Relaxed structures: LuZnSn2

In LuZnSn2, every Zn atom was replaced by Li, Mg or Ga. Each began in the structure of LuZnSn2, and the atoms and the lattice relaxed within its symmetry.

LuZnSn2 (P4/nmm), relaxed in r2SCAN (our DFT code):
{"group": "P4/nmm", "origin": 2, "cell": {"a": 4.281, "c": 9.709}, "sites": [["Lu", "2c", 0.25, 0.25, 0.7501], ["Sn", "2b", 0.25, 0.75, 0.5], ["Sn", "2c", 0.25, 0.25, 0.1847], ["Zn", "2a", 0.25, 0.75, 0]]}

LuZnSn2 (P4/nmm), relaxed in HISS (our DFT code):
{"group": "P4/nmm", "origin": 2, "cell": {"a": 4.282, "c": 9.744}, "sites": [["Lu", "2c", 0.25, 0.25, 0.7472], ["Sn", "2b", 0.25, 0.75, 0.5], ["Sn", "2c", 0.25, 0.25, 0.1851], ["Zn", "2a", 0.25, 0.75, 0]]}

LuZnSn2 (P4/nmm), relaxed in HSE06 (our DFT code):
{"group": "P4/nmm", "origin": 2, "cell": {"a": 4.301, "c": 9.759}, "sites": [["Lu", "2c", 0.25, 0.25, 0.7473], ["Sn", "2b", 0.25, 0.75, 0.5], ["Sn", "2c", 0.25, 0.25, 0.187], ["Zn", "2a", 0.25, 0.75, 0]]}

LuZnSn2 (P4/nmm), relaxed in WC (SIESTA):
{"group": "P4/nmm", "origin": 2, "cell": {"a": 4.271, "c": 9.52}, "sites": [["Lu", "2c", 0.25, 0.25, 0.753], ["Sn", "2b", 0.25, 0.75, 0.5], ["Sn", "2c", 0.25, 0.25, 0.1904], ["Zn", "2a", 0.25, 0.75, 0]]}

LuLiSn2 (P4/nmm), relaxed in PBEsol (our DFT code):
{"group": "P4/nmm", "origin": 2, "cell": {"a": 4.307, "c": 9.479}, "sites": [["Li", "2a", 0.25, 0.75, 0], ["Lu", "2c", 0.25, 0.25, 0.7517], ["Sn", "2b", 0.25, 0.75, 0.5], ["Sn", "2c", 0.25, 0.25, 0.1836]]}

LuLiSn2 (P4/nmm), relaxed in HSE06 (our DFT code):
{"group": "P4/nmm", "origin": 2, "cell": {"a": 4.333, "c": 9.724}, "sites": [["Li", "2a", 0.25, 0.75, 0], ["Lu", "2c", 0.25, 0.25, 0.7526], ["Sn", "2b", 0.25, 0.75, 0.5], ["Sn", "2c", 0.25, 0.25, 0.1812]]}

LuLiSn2 (P4/nmm), relaxed in WC (SIESTA):
{"group": "P4/nmm", "origin": 2, "cell": {"a": 4.323, "c": 9.583}, "sites": [["Li", "2a", 0.25, 0.75, 0], ["Lu", "2c", 0.25, 0.25, 0.751], ["Sn", "2b", 0.25, 0.75, 0.5], ["Sn", "2c", 0.25, 0.25, 0.1837]]}

LuMgSn2 (P4/nmm), relaxed in PBEsol (our DFT code):
{"group": "P4/nmm", "origin": 2, "cell": {"a": 4.319, "c": 10.035}, "sites": [["Lu", "2c", 0.25, 0.25, 0.7348], ["Mg", "2a", 0.25, 0.75, 0], ["Sn", "2b", 0.25, 0.75, 0.5], ["Sn", "2c", 0.25, 0.25, 0.2046]]}

LuMgSn2 (P4/nmm), relaxed in HSE06 (our DFT code):
{"group": "P4/nmm", "origin": 2, "cell": {"a": 4.363, "c": 10.2}, "sites": [["Lu", "2c", 0.25, 0.25, 0.735], ["Mg", "2a", 0.25, 0.75, 0], ["Sn", "2b", 0.25, 0.75, 0.5], ["Sn", "2c", 0.25, 0.25, 0.1972]]}

LuMgSn2 (P4/nmm), relaxed in WC (SIESTA):
{"group": "P4/nmm", "origin": 2, "cell": {"a": 4.341, "c": 10.079}, "sites": [["Lu", "2c", 0.25, 0.25, 0.7352], ["Mg", "2a", 0.25, 0.75, 0], ["Sn", "2b", 0.25, 0.75, 0.5], ["Sn", "2c", 0.25, 0.25, 0.2041]]}

LuGaSn2 (P4/nmm), relaxed in PBEsol (our DFT code):
{"group": "P4/nmm", "origin": 2, "cell": {"a": 4.36, "c": 9.353}, "sites": [["Ga", "2a", 0.25, 0.75, 0], ["Lu", "2c", 0.25, 0.25, 0.7535], ["Sn", "2b", 0.25, 0.75, 0.5], ["Sn", "2c", 0.25, 0.25, 0.2117]]}

LuGaSn2 (P4/nmm), relaxed in HISS (our DFT code):
{"group": "P4/nmm", "origin": 2, "cell": {"a": 4.37, "c": 9.56}, "sites": [["Ga", "2a", 0.25, 0.75, 0], ["Lu", "2c", 0.25, 0.25, 0.7503], ["Sn", "2b", 0.25, 0.75, 0.5], ["Sn", "2c", 0.25, 0.25, 0.2062]]}

LuGaSn2 (P4/nmm), relaxed in HSE06 (our DFT code):
{"group": "P4/nmm", "origin": 2, "cell": {"a": 4.389, "c": 9.584}, "sites": [["Ga", "2a", 0.25, 0.75, 0], ["Lu", "2c", 0.25, 0.25, 0.7507], ["Sn", "2b", 0.25, 0.75, 0.5], ["Sn", "2c", 0.25, 0.25, 0.2086]]}

LuGaSn2 (P4/nmm), relaxed in WC (SIESTA):
{"group": "P4/nmm", "origin": 2, "cell": {"a": 4.383, "c": 9.419}, "sites": [["Ga", "2a", 0.25, 0.75, 0], ["Lu", "2c", 0.25, 0.25, 0.7533], ["Sn", "2b", 0.25, 0.75, 0.5], ["Sn", "2c", 0.25, 0.25, 0.2112]]}

LuLiSn2 (P4/nmm), held on the lattice of LuZnSn2, relaxed in r2SCAN (our DFT code):
{"group": "P4/nmm", "origin": 2, "cell": {"a": 4.281, "c": 9.709}, "sites": [["Li", "2a", 0.25, 0.75, 0], ["Lu", "2c", 0.25, 0.25, 0.7493], ["Sn", "2b", 0.25, 0.75, 0.5], ["Sn", "2c", 0.25, 0.25, 0.1796]]}

LuLiSn2 (P4/nmm), held on the lattice of LuZnSn2, relaxed in PBEsol (our DFT code):
{"group": "P4/nmm", "origin": 2, "cell": {"a": 4.259, "c": 9.516}, "sites": [["Li", "2a", 0.25, 0.75, 0], ["Lu", "2c", 0.25, 0.25, 0.7509], ["Sn", "2b", 0.25, 0.75, 0.5], ["Sn", "2c", 0.25, 0.25, 0.1832]]}

LuLiSn2 (P4/nmm), held on the lattice of LuZnSn2, relaxed in HSE06 (our DFT code):
{"group": "P4/nmm", "origin": 2, "cell": {"a": 4.301, "c": 9.756}, "sites": [["Li", "2a", 0.25, 0.75, 0], ["Lu", "2c", 0.25, 0.25, 0.7517], ["Sn", "2b", 0.25, 0.75, 0.5], ["Sn", "2c", 0.25, 0.25, 0.1813]]}

LuLiSn2 (P4/nmm), held on the lattice of LuZnSn2, relaxed in WC (SIESTA):
{"group": "P4/nmm", "origin": 2, "cell": {"a": 4.271, "c": 9.521}, "sites": [["Li", "2a", 0.25, 0.75, 0], ["Lu", "2c", 0.25, 0.25, 0.7516], ["Sn", "2b", 0.25, 0.75, 0.5], ["Sn", "2c", 0.25, 0.25, 0.1826]]}
